Computed properties of Nb2IrCo (P4/mmm)

Nb2IrCo was derived from Nb2RuCo (P4/mmm; itself made from RuAl by substitution) by replacing Ru by Ir.

Method
Structure relaxed by PBE in the program VASP. Relaxed separately: the machine-learned potential MACE-MPA-0.

Computing times, on virtual CPUs of a shared server
Method | k-points | One run
PBE (VASP) | 9×9×9 | 81 s on 4 CPUs
r2SCAN (VASP) | 9×9×9 | 6.4 min on 4 CPUs
MACE-MPA-0 | n/a | under 1 s on 1 CPU
One run is the wall time to compute the 8-atom cell from scratch, at fixed geometry with those k-points, plus any analysis of its bands, orbitals and charges, which differs between methods.

The cell's proportions changed by 29% as it relaxed. The density of states is a broadened average over interpolated bands, and can be 20% or more from the value at the Fermi level itself. The properties listed below are for a state with no moment on Co.

Structure
The crystal is tetragonal (P4/mmm). Its 8-atom cell in fractional coordinates:
a, b, c = 4.014, 4.014, 8.009 Å; α, β, γ = 75.49°, 75.49°, 90°
Co 0.75 0.25 0.5
Co 0.25 0.75 0.5
Nb 0.3687 0.3687 0.2627
Nb 0.1313 0.1313 0.7373
Nb 0.8687 0.8687 0.2627
Nb 0.6313 0.6313 0.7373
Ir 0.5 0 0
Ir 0 0.5 0

Properties
Formation energy (eV/atom): PBE gives −0.296, MACE-MPA-0 gives −0.281
Volume per atom (Å³): PBE gives 15.08, MACE-MPA-0 gives 15.33
Bulk modulus (GPa): MACE-MPA-0 gives 225
Density of states within 0.4 eV of E_F (states/eV per atom): PBE gives 1.02

It has no band gap in PBE, and the states at the Fermi level are mainly Nb d and Co d.

Stability
At 0 K, MACE-MPA-0 finds no imaginary vibration in a supercell of 32 atoms.